Orthorhombic LiAgS2 from first principles

The starting structure is that of LiCuS2 (Pnnm), with Cu replaced by Ag.

PBEsol: plane-wave DFT (GPAW), gave the structure
PBE0: hybrid DFT (VASP), at the PBEsol geometry
PET-OMAD-S: machine-learned potential, relaxed for itself
r2SCAN: meta-GGA DFT (Quantum ESPRESSO), at the PBEsol geometry

Computing times, on virtual CPUs of a shared server
Method | k-points | One run
PBEsol (GPAW) | 4×4×7 | 3 min on 2 CPUs
r2SCAN (Quantum ESPRESSO) | 4×4×7 | not given
PBE0 (VASP) | 3×2×4 | not given
PET-OMAD-S | n/a | under 1 s on 1 CPU
One run is the wall time to compute the 8-atom cell from scratch, at fixed geometry with those k-points, plus any analysis of its bands, orbitals and charges, which differs between methods.

A machine-learned potential finds that this structure, once disturbed, distorts and gains at least 7 meV per atom. The formation energy's elemental references include the S8 molecule. In PBEsol, the conduction edge lies off the points of symmetry and was only roughly located, which at times puts the electron mass 10% or more off.

data_LiAgS2
_symmetry_space_group_name_H-M 'Pnnm'
_symmetry_Int_Tables_number 58
_cell_length_a 6.082
_cell_length_b 6.659
_cell_length_c 3.548
_cell_angle_alpha 90
_cell_angle_beta 90
_cell_angle_gamma 90
loop_
_atom_site_label
_atom_site_fract_x
_atom_site_fract_y
_atom_site_fract_z
Li1 0.5 0 0
S1 0.301 0.343 0
Ag1 0 0 0

Property | Method and value
Band gap (eV) | PBEsol gives 0.37, PBE0 gives 1.70, r2SCAN gives 0.54
Formation energy (eV/atom) | PBEsol gives −0.432, PET-OMAD-S gives −0.412
Volume per atom (Å³) | PBEsol gives 17.96, PET-OMAD-S gives 17.54
Bulk modulus (GPa) | PET-OMAD-S gives 40
Harmonic-mean electron mass (m_e) | PBEsol gives 0.463
Highest TO phonon at Γ (cm⁻¹) | PBEsol gives 327, PET-OMAD-S gives 326

In PBEsol the gap is indirect; the valence edge is mainly S p and Ag d; the conduction edge is mainly S p and Ag d.

At 0 K, PBEsol finds no imaginary vibration at the zone centre.